Relaxed structures: La2Mn2O3Te2

Biaxial strain was applied to La2Mn2O3Te2 in the (100) plane. Positive strain is tensile. The atoms and the rest of the lattice relaxed, so that the only stress is the imposed one.

La2Mn2O3Te2 (I4/mmm), spin-polarized, relaxed in HSE06:
{"group": "I4/mmm", "cell": {"a": 4.176, "c": 20.778}, "sites": [["La", "4e", 0, 0, 0.1937], ["Mn", "4c", 0, 0.5, 0], ["O", "2a", 0, 0, 0], ["O", "4d", 0, 0.5, 0.25], ["Te", "4e", 0, 0, 0.3975]]}

La2Mn2O3Te2 (I4/mmm), spin-polarized, relaxed in PBEsol:
{"group": "I4/mmm", "cell": {"a": 4.084, "c": 20.483}, "sites": [["La", "4e", 0, 0, 0.1915], ["Mn", "4c", 0, 0.5, 0], ["O", "2a", 0, 0, 0], ["O", "4d", 0, 0.5, 0.25], ["Te", "4e", 0, 0, 0.3996]]}

La2Mn2O3Te2 (I4/mmm), spin-polarized, relaxed in r2SCAN:
{"group": "I4/mmm", "cell": {"a": 4.169, "c": 20.787}, "sites": [["La", "4e", 0, 0, 0.1929], ["Mn", "4c", 0, 0.5, 0], ["O", "2a", 0, 0, 0], ["O", "4d", 0, 0.5, 0.25], ["Te", "4e", 0, 0, 0.3985]]}

La2Mn2O3Te2 (I4/mmm), -0.8% biaxial strain in the (100) plane, spin-polarized, relaxed in HSE06:
{"group": "Immm", "cell": {"a": 4.143, "b": 4.201, "c": 20.611}, "sites": [["La", "4i", 0, 0, 0.1934], ["Mn", "2b", 0, 0.5, 0.5], ["Mn", "2d", 0, 0.5, 0], ["O", "2a", 0, 0, 0], ["O", "4j", 0, 0.5, 0.2498], ["Te", "4i", 0, 0, 0.3973]]}

La2Mn2O3Te2 (I4/mmm), -0.8% biaxial strain in the (100) plane, spin-polarized, relaxed in PBEsol:
{"group": "Immm", "cell": {"a": 4.052, "b": 4.106, "c": 20.319}, "sites": [["La", "4i", 0, 0, 0.191], ["Mn", "2b", 0, 0.5, 0.5], ["Mn", "2d", 0, 0.5, 0], ["O", "2a", 0, 0, 0], ["O", "4j", 0, 0.5, 0.2496], ["Te", "4i", 0, 0, 0.3995]]}

La2Mn2O3Te2 (I4/mmm), -0.8% biaxial strain in the (100) plane, spin-polarized, relaxed in r2SCAN:
{"group": "Immm", "cell": {"a": 4.135, "b": 4.194, "c": 20.622}, "sites": [["La", "4i", 0, 0, 0.1926], ["Mn", "2b", 0, 0.5, 0.5], ["Mn", "2d", 0, 0.5, 0], ["O", "2a", 0, 0, 0], ["O", "4j", 0, 0.5, 0.2497], ["Te", "4i", 0, 0, 0.3983]]}

La2Mn2O3Te2 (I4/mmm), -1.6% biaxial strain in the (100) plane, spin-polarized, relaxed in HSE06:
{"group": "Immm", "cell": {"a": 4.11, "b": 4.227, "c": 20.444}, "sites": [["La", "4i", 0, 0, 0.193], ["Mn", "2b", 0, 0.5, 0.5], ["Mn", "2d", 0, 0.5, 0], ["O", "2a", 0, 0, 0], ["O", "4j", 0, 0.5, 0.2495], ["Te", "4i", 0, 0, 0.3971]]}

La2Mn2O3Te2 (I4/mmm), -1.6% biaxial strain in the (100) plane, spin-polarized, relaxed in PBEsol:
{"group": "Immm", "cell": {"a": 4.019, "b": 4.131, "c": 20.155}, "sites": [["La", "4i", 0, 0, 0.1907], ["Mn", "2b", 0, 0.5, 0.5], ["Mn", "2d", 0, 0.5, 0], ["O", "2a", 0, 0, 0], ["O", "4j", 0, 0.5, 0.2491], ["Te", "4i", 0, 0, 0.3993]]}

La2Mn2O3Te2 (I4/mmm), -1.6% biaxial strain in the (100) plane, spin-polarized, relaxed in r2SCAN:
{"group": "Immm", "cell": {"a": 4.102, "b": 4.22, "c": 20.455}, "sites": [["La", "4i", 0, 0, 0.1923], ["Mn", "2b", 0, 0.5, 0.5], ["Mn", "2d", 0, 0.5, 0], ["O", "2a", 0, 0, 0], ["O", "4j", 0, 0.5, 0.2494], ["Te", "4i", 0, 0, 0.3982]]}

La2Mn2O3Te2 (I4/mmm), -2.4% biaxial strain in the (100) plane, spin-polarized, relaxed in HSE06:
{"group": "Immm", "cell": {"a": 4.076, "b": 4.254, "c": 20.278}, "sites": [["La", "4i", 0, 0, 0.1927], ["Mn", "2b", 0, 0.5, 0.5], ["Mn", "2d", 0, 0.5, 0], ["O", "2a", 0, 0, 0], ["O", "4j", 0, 0.5, 0.2492], ["Te", "4i", 0, 0, 0.3969]]}

La2Mn2O3Te2 (I4/mmm), -2.4% biaxial strain in the (100) plane, spin-polarized, relaxed in PBEsol:
{"group": "Immm", "cell": {"a": 3.986, "b": 4.157, "c": 19.992}, "sites": [["La", "4i", 0, 0, 0.1903], ["Mn", "2b", 0, 0.5, 0.5], ["Mn", "2d", 0, 0.5, 0], ["O", "2a", 0, 0, 0], ["O", "4j", 0, 0.5, 0.2487], ["Te", "4i", 0, 0, 0.3991]]}

La2Mn2O3Te2 (I4/mmm), -2.4% biaxial strain in the (100) plane, spin-polarized, relaxed in r2SCAN:
{"group": "Immm", "cell": {"a": 4.069, "b": 4.248, "c": 20.289}, "sites": [["La", "4i", 0, 0, 0.1919], ["Mn", "2b", 0, 0.5, 0.5], ["Mn", "2d", 0, 0.5, 0], ["O", "2a", 0, 0, 0], ["O", "4j", 0, 0.5, 0.2491], ["Te", "4i", 0, 0, 0.398]]}

La2Mn2O3Te2 (I4/mmm), -2.4% biaxial strain in the (100) plane, other dimensions held, spin-polarized, relaxed in HSE06:
{"group": "Immm", "cell": {"a": 4.076, "b": 4.176, "c": 20.278}, "sites": [["La", "4i", 0, 0, 0.1921], ["Mn", "2b", 0, 0.5, 0.5], ["Mn", "2d", 0, 0.5, 0], ["O", "2a", 0, 0, 0], ["O", "4j", 0, 0.5, 0.2495], ["Te", "4i", 0, 0, 0.397]]}

La2Mn2O3Te2 (I4/mmm), -2.4% biaxial strain in the (100) plane, other dimensions held, spin-polarized, relaxed in PBEsol:
{"group": "Immm", "cell": {"a": 3.986, "b": 4.085, "c": 19.992}, "sites": [["La", "4i", 0, 0, 0.1898], ["Mn", "2b", 0, 0.5, 0.5], ["Mn", "2d", 0, 0.5, 0], ["O", "2a", 0, 0, 0], ["O", "4j", 0, 0.5, 0.2491], ["Te", "4i", 0, 0, 0.3993]]}

La2Mn2O3Te2 (I4/mmm), -2.4% biaxial strain in the (100) plane, other dimensions held, spin-polarized, relaxed in r2SCAN:
{"group": "Immm", "cell": {"a": 4.069, "b": 4.169, "c": 20.289}, "sites": [["La", "4i", 0, 0, 0.1913], ["Mn", "2b", 0, 0.5, 0.5], ["Mn", "2d", 0, 0.5, 0], ["O", "2a", 0, 0, 0], ["O", "4j", 0, 0.5, 0.2494], ["Te", "4i", 0, 0, 0.398]]}
